Crystal record: Sn6Te4Se (C2)

This crystal was derived from Pb6Se5 (C2/m) by replacing Pb by Sn, then replacing 80% of the Se by Te in an ordered pattern.

How was it computed?
The geometry is from r2SCAN (VASP, 450 eV cutoff) under symmetry constraints. Values from PBEsol (GPAW) and the machine-learned potential PET-OMAD-S follow a separate relaxation.

Computing times, on virtual CPUs of a shared Intel Xeon server
Method | k-points | One run
r2SCAN (VASP) | 6×6×5 | not given
r2SCAN (GPAW) | 6×6×5 | 9.3 min on 8 CPUs
PBEsol (GPAW) | 6×6×5 | 3 min on 8 CPUs
MS0 (VASP) | 6×6×5 | not given
PET-OMAD-S | n/a | under 1 s on 1 CPU
One run is the wall time to compute the 11-atom cell from scratch, at fixed geometry with those k-points, plus any analysis of its bands, orbitals and charges, which differs between methods.

A machine-learned potential finds that this structure, once disturbed, distorts and gains at least 25 meV per atom. The density of states is a broadened average over interpolated bands, and can be 20% or more from the value at the Fermi level itself.

What does the calculation predict?
Formation energy (eV/atom): r2SCAN gives −0.127, PBEsol gives −0.183, PET-OMAD-S gives −0.207
Volume per atom (Å³): r2SCAN gives 31.24, PBEsol gives 29.27, PET-OMAD-S gives 29.42
Bulk modulus (GPa): PET-OMAD-S gives 35
Density of states within 0.4 eV of E_F (states/eV per atom): r2SCAN gives 0.37, PBEsol gives 0.38

It has no band gap in r2SCAN.

What is known of its stability?
At 0 K, PET-OMAD-S finds no imaginary vibration at the zone centre.

Where are the atoms?
{"space_group": "C2 (No. 5)", "abc_angstrom": [7.189, 13.871, 7.524], "angles": [90, 113.62, 90], "sites": [["Te", "2a", 0, 0.0028, 0], ["Te", "2a", 0, 0.2985, 0], ["Se", "2a", 0, 0.7118, 0], ["Te", "2b", 0, 0.1532, 0.5], ["Te", "2b", 0, 0.8528, 0.5], ["Sn", "4c", 0.21, 0.5001, 0.2263], ["Sn", "4c", 0.2194, 0.3389, 0.7331], ["Sn", "4c", 0.3068, 0.1515, 0.2641]]}